Y2Nb2N4SeS (P-6m2)

This crystal was modelled from YNbN2S (P-6m2; itself made from Zr2N2S by substitution) by making a 1 + 1 superlattice of S and Se (0001) planes (on the ordered crystal's own axes).

Structure relaxed by PBEsol in the program Quantum ESPRESSO. Relaxed separately: the machine-learned potential PET-MAD-S 1.6.

Computing times, on virtual CPUs of a shared server
Method | k-points | One run
PBEsol (Quantum ESPRESSO) | 8×8×2 | 2.1 min on 2 CPUs
r2SCAN (VASP) | 8×8×2 | not given
PET-MAD-S 1.6 | n/a | under 1 s on 1 CPU
One run is the wall time to compute the 10-atom cell from scratch, at fixed geometry with those k-points, plus any analysis of its bands, orbitals and charges, which differs between methods.

The formation energy's elemental references include the S8 molecule.

The crystal is hexagonal (P-6m2). Its primitive cell in POSCAR format:
Y2Nb2N4SeS
1.0
3.6531 0 0
-1.8266 3.1637 0
0 0 12.8809
N Se S Y Nb
4 1 1 2 2
Direct
0.3333 0.6667 0.3463
0.6667 0.3333 0.7876
0.6667 0.3333 0.2124
0.3333 0.6667 0.6537
0 0 0
0 0 0.5
0.3333 0.6667 0.8423
0.3333 0.6667 0.1577
0.6667 0.3333 0.36
0.6667 0.3333 0.64

Y has 4 N at 2.22 to 2.43 and 3 Se at 2.93 Å; Nb has 4 N at 1.90 to 2.12 and 3 S at 2.78 Å.

Property | PBEsol | PET-MAD-S 1.6
Formation energy (eV/atom) | −1.451 | −1.596
Volume per atom (Å³) | 14.89 | 15.30
Bulk modulus (GPa) | n/a | 154

It has no band gap in PBEsol.

At 0 K, PET-MAD-S 1.6 finds no imaginary vibration in a supercell of 40 atoms.